Relaxed structures from a DFT study of Zr on W's site in WO3 (P21/c)

They can include metastable forms and reference structures, such as a clean host or a free molecule. Learned potentials proposed many of the starting structures, and made any amorphous part.

A periodic cell (O48W15Zr, charge -1, net moment 1 μB), relaxed in DD-RSH-CAM:
64
Lattice="0 -10.3897 0 10.5708 0 0.0118 5.0934 -5.1948 7.7434" pbc="T T T"
O 3.927 -6.732 0.019
O 9.227 -6.703 0.032
O 3.995 -1.557 0.004
O 2.555 -10.62 1.656
O 10.184 -10.276 1.693
W 6.527 -9.219 1.672
O 7.753 -5.264 1.726
O 5.099 -4.997 1.687
W 1.25 -4.021 1.667
W 6.529 -3.896 1.652
O 7.696 -10.544 1.834
O 5.069 -10.226 1.778
O 2.472 -5.335 1.791
O 10.346 -5.009 1.762
Zr 11.792 -9.163 1.892
O 5.415 -2.401 2.046
O 7.989 -7.923 2.119
O 5.462 -7.593 2.077
O 10.631 -7.495 2.083
O 8.004 -2.711 2.106
O 10.716 -2.453 2.113
W 3.846 -11.778 2.207
W 9.266 -11.763 2.217
O 2.843 -7.898 2.192
W 3.984 -6.566 2.211
W 9.12 -6.551 2.213
O 2.75 -2.8 2.151
O 6.467 -9.296 3.849
O 6.456 -4.134 3.778
O 3.871 -11.491 3.923
O 9.241 -11.474 3.928
O 11.731 -9.436 3.939
O 3.98 -6.22 3.913
O 9.092 -6.242 3.924
O 11.756 -4.128 3.862
O 7.694 -12.878 5.493
W 6.455 -9.012 5.55
W 6.486 -3.795 5.484
O 12.964 -12.896 5.635
W 11.735 -8.981 5.624
O 4.974 -7.966 5.645
O 10.254 -7.941 5.617
O 7.65 -7.688 5.642
O 12.945 -7.684 5.576
W 11.754 -3.821 5.561
O 5.013 -13.151 5.679
O 10.285 -13.146 5.676
O 7.868 -10.317 5.937
O 5.269 -10.539 5.986
O 13.162 -10.298 6.004
O 5.277 -5.328 5.993
O 10.538 -5.339 5.98
O 7.852 -5.088 5.994
O 13.152 -5.126 5.953
W 9.13 -11.611 6.067
W 14.4 -11.601 6.08
O 10.547 -10.524 6.073
W 9.11 -6.407 6.064
W 14.437 -6.404 6.064
O 6.517 -13.988 7.558
O 11.704 -14.127 7.701
O 6.422 -8.908 7.704
O 11.71 -8.807 7.671
O 14.328 -6.752 7.748

A periodic cell (O48W15Zr, charge -2), relaxed in DD-RSH-CAM:
64
Lattice="0 -10.3897 0 10.5708 0 0.0118 5.0934 -5.1948 7.7434" pbc="T T T"
O 3.954 -6.72 0.029
O 9.261 -6.727 0.026
O 4.01 -1.57 0.016
O 9.235 -1.571 0.018
Zr 1.24 -9.117 1.63
O 2.546 -10.641 1.663
O 10.199 -10.277 1.689
W 6.535 -9.215 1.679
O 5.101 -5.005 1.735
W 1.263 -4.016 1.676
W 6.537 -3.896 1.699
O 7.705 -10.536 1.833
O 5.075 -10.221 1.777
O 2.472 -5.343 1.79
O 7.769 -5.258 1.755
O 10.357 -5.009 1.764
O 7.998 -7.922 2.114
O 5.47 -7.596 2.096
O 10.643 -7.489 2.148
O 8.018 -2.695 2.125
O 10.729 -2.453 2.123
O 5.415 -2.399 2.093
W 3.84 -11.77 2.21
W 9.283 -11.753 2.224
O 2.852 -7.903 2.166
W 3.989 -6.568 2.22
W 9.141 -6.555 2.227
O 2.757 -2.814 2.167
O 9.254 -11.455 3.935
O 3.835 -11.433 3.915
O 11.755 -9.387 3.896
O 6.479 -9.303 3.853
O 3.955 -6.239 3.923
O 9.101 -6.249 3.934
O 6.489 -4.125 3.853
O 11.761 -4.136 3.866
O 4.947 -13.113 5.54
O 7.702 -12.847 5.529
O 12.94 -12.888 5.647
W 6.46 -9.011 5.555
W 11.739 -9 5.569
O 4.988 -7.964 5.65
O 10.265 -7.951 5.611
O 7.662 -7.701 5.647
O 12.958 -7.692 5.597
W 6.457 -3.75 5.593
W 11.747 -3.824 5.567
O 10.278 -13.153 5.676
O 5.278 -10.534 5.993
O 7.881 -10.306 5.957
O 13.161 -10.305 6.008
O 5.263 -5.345 5.994
O 10.569 -5.348 5.99
O 7.892 -5.118 5.967
O 13.159 -5.116 5.971
W 9.131 -11.609 6.072
W 14.41 -11.606 6.072
O 10.561 -10.53 6.054
W 9.119 -6.405 6.071
W 14.421 -6.413 6.075
O 6.43 -13.976 7.486
O 11.704 -14.115 7.709
O 6.43 -8.902 7.711
O 11.698 -8.823 7.719

A periodic cell (O48W15Zr, charge -1, atomic moments summing to 0.8 μB), relaxed in r2SCAN:
64
Lattice="0 -10.3897 0 10.5708 0 0.0118 5.0934 -5.1948 7.7434" pbc="T T T"
O 3.931 -6.853 0.029
O 9.226 -6.829 0.044
O 3.995 -1.686 0.013
O 9.239 -1.687 0.013
O 2.469 -10.719 1.57
O 10.12 -10.214 1.614
O 7.679 -5.349 1.631
O 5.023 -4.936 1.625
O 7.62 -10.634 1.726
O 4.988 -10.153 1.701
W 6.528 -9.211 1.666
O 2.397 -5.421 1.691
O 10.274 -4.936 1.683
W 1.252 -4.007 1.664
W 6.523 -3.888 1.661
Zr 1.218 -9.163 1.847
O 5.483 -2.337 2.133
W 3.841 -11.767 2.205
W 9.27 -11.749 2.214
O 8.071 -8.006 2.215
O 5.534 -7.522 2.153
O 10.713 -7.426 2.169
W 3.98 -6.565 2.214
W 9.125 -6.539 2.217
O 2.827 -2.878 2.242
O 8.081 -2.799 2.198
O 10.795 -2.382 2.198
O 2.912 -7.987 2.298
O 6.479 -9.424 3.835
O 6.472 -4.253 3.79
O 11.768 -4.26 3.848
O 3.852 -11.357 3.927
O 9.233 -11.341 3.932
O 11.754 -9.56 3.928
O 3.956 -6.099 3.915
O 9.081 -6.116 3.931
O 7.622 -12.79 5.409
O 12.882 -12.799 5.538
W 6.45 -9.019 5.543
O 4.894 -8.037 5.55
O 10.176 -8.015 5.527
O 7.571 -7.595 5.544
O 12.869 -7.601 5.483
W 6.482 -3.797 5.502
O 4.922 -13.218 5.597
O 10.206 -13.216 5.583
W 11.73 -8.986 5.611
W 11.752 -3.829 5.551
O 7.944 -10.227 6.037
W 9.139 -11.62 6.069
W 14.398 -11.603 6.085
O 5.347 -10.609 6.068
O 13.238 -10.2 6.101
W 9.118 -6.424 6.068
W 14.442 -6.423 6.067
O 5.36 -5.409 6.073
O 10.62 -5.414 6.059
O 7.939 -5.002 6.099
O 13.232 -5.039 6.051
O 10.625 -10.59 6.154
O 6.509 -13.872 7.556
O 11.706 -13.995 7.689
O 6.423 -8.776 7.695
O 11.704 -8.683 7.665
